Na2Li2ZrO4 (C2/m)

This crystal was derived from Na2Li2HfO4 (C2/m) by replacing Hf by Zr.

Method
The geometry is from r2SCAN (our DFT code, 500 eV cutoff) under symmetry constraints. Single-point runs followed with the hybrid HSE06 (VASP) and the hybrid RS-DDH+SOC (our DFT code). Values from PBEsol (our DFT code) follow a separate relaxation.

Computing times, on virtual CPUs of a shared AMD EPYC server
Method | k-points | One run
r2SCAN (our DFT code) | 8×8×8 | 62 s on 1 CPU
PBEsol (our DFT code) | 8×8×8 | 54 s on 1 CPU
r2SCAN+D3(BJ)-ATM (our DFT code) | 8×8×8 | 39 s on 1 CPU
TASK (VASP) | 8×8×8 | not given
HSE06 (VASP) | 4×4×4 | not given
RS-DDH+SOC (our DFT code) | 4×4×4 | 3.1 min on 2 CPUs
RPA@r2SCAN (VASP) | n/a | not given
One run is the wall time to compute the 9-atom cell from scratch, at fixed geometry with those k-points, plus any analysis of its bands, orbitals and charges, which differs between methods. One run of RS-DDH+SOC (our DFT code) leaves out the run for its permittivity. The RPA's time for a cell covers about twenty starts of its program, on the primitive cell and several k-meshes, which count as one run.

RS-DDH is a range-separated dielectric-dependent hybrid on PBE, with a quarter of exact exchange within the Thomas-Fermi range and a share 1/ε∞ beyond it. By the cell's electronic permittivity in r2SCAN, 1/ε∞ is 32.6%.

Structure
The crystal is monoclinic (C2/m). Its primitive cell in POSCAR format:
Na2Li2ZrO4
1.0
0 -3.2246 0
-5.4755 1.6123 0.0111
-0.7219 1.6123 -6.1344
Li O Na Zr
2 4 2 1
Direct
0.6573 0.9309 0.3837
0.3427 0.0691 0.6163
0.7841 0.8727 0.6955
0.2159 0.1273 0.3045
0.5625 0.2396 0.8853
0.4375 0.7604 0.1147
0.8259 0.4329 0.2189
0.1741 0.5671 0.7811
0 0 0

Na has 5 O at 2.34 to 2.44 Å; Zr has 6 O at 2.08 to 2.15 Å.

Stability
At 0 K, r2SCAN finds no imaginary vibration at the zone centre. The RPA's numerical error is about 5 meV per atom in a crystal with a clear gap and 15 in one without, or at times three times that, so it doesn't resolve smaller differences. In RPA@r2SCAN (VASP), at the r2SCAN geometry, this crystal's formation energy from the elements is −2.530 eV/atom.

Properties
Property | Method and value
Band gap (eV) | r2SCAN gives 4.05, HSE06 gives 5.07, PBEsol gives 3.50, RS-DDH+SOC gives 6.38
Formation energy (eV/atom) | r2SCAN gives −2.505, PBEsol gives −2.344
Volume per atom (Å³) | r2SCAN gives 12.04, PBEsol gives 12.01
Mean static permittivity | r2SCAN gives 10.9, PBEsol gives 11.4
Bulk modulus (GPa) | PBEsol gives 71
Harmonic-mean electron mass (m_e) | r2SCAN gives 0.648, PBEsol gives 0.599

In r2SCAN the gap is direct; the valence edge is mainly O p; the conduction edge is mainly Na s and O s.